Relaxed structures: TlAlI4

In TlAlI4, one I atom in 16 (site 1 of 4) was replaced by Se or Te. All runs used one cell of 24 atoms, in which the atoms and the lattice relaxed.

Se substituting for I (site 1 of 4) in TlAlI4 (P21/c), 1 in 16, spin-polarized, relaxed in HSE06:
24
Lattice="0.0591 -8.5116 0.0166 -8.0627 0.0639 -0.0455 1.413 0.0131 -16.6352" pbc="T T T"
I 0.821 -6.271 -16.104
I -1.463 -1.064 -15.089
Tl -4.978 -0.113 -14.698
Al -0.707 -7.226 -14.288
I -2.722 -5.737 -13.959
I -6.23 -3.154 -12.963
I 0.61 -7.46 -12.138
I -3.021 -1.416 -10.97
Al -5.039 -2.933 -10.714
Tl -0.987 -4.33 -10.567
I -4.341 -5.239 -9.891
I -6.691 -1.976 -9.02
I 0.027 -6.332 -7.745
I -2.284 -3.077 -6.653
Tl -5.665 -4.078 -6.122
Al -1.604 -5.441 -5.977
I -3.633 -6.95 -5.867
I -6.96 -0.891 -4.654
I -0.38 -5.374 -3.753
I -4.056 -2.907 -2.363
Al -5.892 -1.124 -2.374
I -4.716 -7.408 -1.668
Tl -1.759 -0.379 -1.648
Se -7.476 -1.825 -0.761

Se substituting for I (site 1 of 4) in TlAlI4 (P21/c), 1 in 16, spin-polarized, relaxed in PBEsol:
24
Lattice="0.1083 -7.9776 0.1724 -7.7258 0.1101 -0.07 1.3028 0.3191 -15.9635" pbc="T T T"
I 0.874 -5.659 -15.436
I -1.465 -0.987 -14.473
Tl -4.77 0.091 -14.078
Al -0.641 -6.592 -13.584
I -2.592 -5.02 -13.207
I -6.037 -2.802 -12.506
I 0.67 -6.844 -11.427
I -2.819 -0.997 -10.603
Al -4.838 -2.498 -10.27
Tl -0.955 -3.869 -10.016
I -4.214 -4.783 -9.32
I -6.458 -1.42 -8.618
I 0.023 -5.904 -7.339
I -2.177 -2.502 -6.577
Tl -5.49 -3.467 -5.916
Al -1.578 -4.814 -5.659
I -3.631 -6.28 -5.389
I -6.951 -0.452 -4.338
I -0.325 -4.549 -3.464
I -3.832 -2.782 -2.662
Al -5.677 -1.03 -2.205
Tl -1.581 -0.629 -1.568
I -4.311 -6.878 -1.265
Se -7.108 -1.939 -0.585

Se substituting for I (site 1 of 4) in TlAlI4 (P21/c), 1 in 16, spin-polarized, relaxed in r2SCAN:
24
Lattice="0.0557 -8.1199 -0.0454 -7.9492 0.0583 0.0269 1.5397 -0.1067 -16.3014" pbc="T T T"
I 0.946 -5.935 -15.824
I -1.315 -1.179 -14.822
Tl -4.76 -0.225 -14.367
Al -0.575 -6.969 -14.028
I -2.574 -5.445 -13.66
I -6.073 -3.14 -12.69
I 0.741 -7.25 -11.875
I -2.883 -1.317 -10.765
Tl -0.873 -4.235 -10.435
Al -4.864 -2.882 -10.443
I -4.159 -5.192 -9.618
I -6.49 -1.913 -8.72
I 0.125 -6.214 -7.62
I -2.208 -2.951 -6.561
Al -1.522 -5.316 -5.872
Tl -5.507 -3.964 -5.887
I -3.5 -6.893 -5.701
I -6.924 -0.886 -4.56
I -0.351 -5.171 -3.596
I -3.925 -2.829 -2.385
Al -5.821 -1.107 -2.279
Tl -1.647 -0.148 -1.769
I -4.708 -6.96 -1.62
Se -7.435 -1.776 -0.696

Te substituting for I (site 1 of 4) in TlAlI4 (P21/c), 1 in 16, spin-polarized, relaxed in HSE06:
24
Lattice="-0.167 -8.3389 0.2804 -8.5122 -0.1717 -0.1461 1.3068 0.601 -16.3067" pbc="T T T"
I 0.481 -6.226 -15.702
I -1.783 -0.947 -14.523
Tl -5.137 0.122 -14.18
Al -1.06 -6.955 -13.774
I -2.938 -5.26 -13.525
I -6.629 -3.011 -12.717
I 0.301 -6.954 -11.622
I -3.674 -1.006 -10.609
Tl -1.357 -3.824 -10.47
Al -5.592 -2.667 -10.418
I -4.712 -4.875 -9.488
I -7.388 -1.792 -8.834
I -0.261 -5.681 -7.475
I -2.732 -2.488 -6.423
Tl -6.099 -3.776 -5.982
Al -1.853 -4.779 -5.701
I -3.741 -6.429 -5.337
I -7.246 -0.569 -4.579
I -0.531 -4.428 -3.542
Tl -1.929 -1.182 -2.955
I -4.839 -3.25 -2.524
Al -6.313 -1.163 -2.253
I -5.119 -7.54 -1.13
Te -8.151 -1.895 -0.585

Te substituting for I (site 1 of 4) in TlAlI4 (P21/c), 1 in 16, spin-polarized, relaxed in PBEsol:
24
Lattice="-0.14 -7.8774 0.2218 -8.1124 -0.1423 -0.1017 1.3197 0.4696 -15.6892" pbc="T T T"
I 0.563 -5.875 -15.208
I -1.668 -1.146 -14.022
Tl -4.855 0.019 -13.63
Al -0.962 -6.684 -13.288
I -2.839 -4.992 -12.976
I -6.333 -2.986 -12.297
I 0.404 -6.721 -11.137
I -3.379 -0.913 -10.258
Tl -1.188 -3.692 -10.084
Al -5.276 -2.592 -10.009
I -4.409 -4.783 -9.028
I -7.062 -1.677 -8.431
I -0.125 -5.527 -7.242
I -2.555 -2.277 -6.257
Tl -5.789 -3.573 -5.722
Al -1.705 -4.565 -5.486
I -3.587 -6.223 -5.08
I -6.853 -0.427 -4.497
I -0.389 -4.155 -3.33
Tl -1.879 -0.936 -2.94
I -4.479 -3.124 -2.425
Al -6.005 -1.068 -2.145
I -4.806 -6.986 -1.019
Te -7.875 -1.821 -0.54

Te substituting for I (site 1 of 4) in TlAlI4 (P21/c), 1 in 16, spin-polarized, relaxed in r2SCAN:
24
Lattice="-0.1241 -8.069 0.2221 -8.3517 -0.1249 -0.0949 1.3757 0.4673 -16.0739" pbc="T T T"
I 0.583 -6.029 -15.552
I -1.699 -1.083 -14.364
Tl -4.979 0.067 -13.925
Al -0.947 -6.817 -13.63
I -2.827 -5.116 -13.33
I -6.466 -3.007 -12.538
I 0.401 -6.863 -11.461
I -3.495 -0.949 -10.477
Tl -1.207 -3.75 -10.343
Al -5.402 -2.629 -10.246
I -4.539 -4.843 -9.308
I -7.176 -1.714 -8.648
I -0.18 -5.649 -7.408
I -2.602 -2.401 -6.356
Tl -5.953 -3.7 -5.863
Al -1.75 -4.708 -5.624
I -3.648 -6.361 -5.255
I -7.06 -0.508 -4.549
I -0.44 -4.368 -3.454
Tl -1.907 -0.971 -2.944
I -4.633 -3.152 -2.447
Al -6.162 -1.092 -2.197
I -4.976 -7.163 -1.116
Te -8.01 -1.845 -0.549
